Relaxed structures: Sn3Si

A uniaxial stress strained Sn3Si along [0001]. Positive strain is tensile. The atoms and the rest of the lattice relaxed, so that the only stress is the imposed one.

Sn3Si (P3m1), -0.75% uniaxial strain along [0001], relaxed in PBEsol (VASP):
{"group": "P3m1", "cell": {"a": 4.414, "c": 7.249}, "sites": [["Si", "1a", 0, 0, 0.061], ["Sn", "1a", 0, 0, 0.4194], ["Sn", "1c", "2/3", "1/3", 0.5655], ["Sn", "1c", "2/3", "1/3", 0.9541]]}

Sn3Si (P3m1), -1.5% uniaxial strain along [0001], relaxed in PBEsol (VASP):
{"group": "P3m1", "cell": {"a": 4.421, "c": 7.194}, "sites": [["Si", "1a", 0, 0, 0.0603], ["Sn", "1a", 0, 0, 0.4202], ["Sn", "1c", "2/3", "1/3", 0.5648], ["Sn", "1c", "2/3", "1/3", 0.9548]]}

Sn3Si (P3m1), -2.25% uniaxial strain along [0001], relaxed in PBEsol (VASP):
{"group": "P3m1", "cell": {"a": 4.429, "c": 7.14}, "sites": [["Si", "1a", 0, 0, 0.0594], ["Sn", "1a", 0, 0, 0.421], ["Sn", "1c", "2/3", "1/3", 0.564], ["Sn", "1c", "2/3", "1/3", 0.9555]]}

Sn3Si (P3m1), -2.25% uniaxial strain along [0001], other dimensions held, relaxed in PBEsol (VASP):
{"group": "P3m1", "cell": {"a": 4.408, "c": 7.14}, "sites": [["Si", "1a", 0, 0, 0.0596], ["Sn", "1a", 0, 0, 0.4204], ["Sn", "1c", "2/3", "1/3", 0.5646], ["Sn", "1c", "2/3", "1/3", 0.9553]]}
